Hexagonal WPdSi from first principles

WPdSi was modelled from WPdGe (P-62m; itself made from TiPdGe by substitution) by replacing Ge by Si.

We optimised the atoms and lattice with plane-wave PBEsol in GPAW, keeping the symmetry. For comparison we relaxed it with the machine-learned potential PET-OMat-S.

Computing times, on virtual CPUs of a shared server
Method | k-points | One run
PBEsol (GPAW) | 6×6×8 | 1.9 min on 2 CPUs
r2SCAN (VASP) | 6×6×8 | not given
PET-OMat-S | n/a | under 1 s on 1 CPU
One run is the wall time to compute the 9-atom cell from scratch, at fixed geometry with those k-points, plus any analysis of its bands, orbitals and charges, which differs between methods.

The density of states is a broadened average over interpolated bands, and can be 20% or more from the value at the Fermi level itself.

data_WPdSi
_symmetry_space_group_name_H-M 'P-62m'
_symmetry_Int_Tables_number 189
_cell_length_a 6.163
_cell_length_b 6.163
_cell_length_c 3.872
_cell_angle_alpha 90
_cell_angle_beta 90
_cell_angle_gamma 120
loop_
_atom_site_label
_atom_site_fract_x
_atom_site_fract_y
_atom_site_fract_z
Si1 0.3333 0.6667 0.5
Si2 0 0 0
Pd1 0 0.2565 0.5
W1 0 0.5857 0

At 0 K, PET-OMat-S finds no imaginary vibration in a supercell of 72 atoms.

Method | Formation energy (eV/atom) | Volume per atom (Å³) | Bulk modulus (GPa) | Density of states within 0.4 eV of E_F (states/eV per atom)
PBEsol | −0.233 | 14.15 | n/a | 0.63
PET-OMat-S | −0.178 | 14.55 | 222 | n/a

It has no band gap in PBEsol, and the states at the Fermi level are mainly W d and Pd d.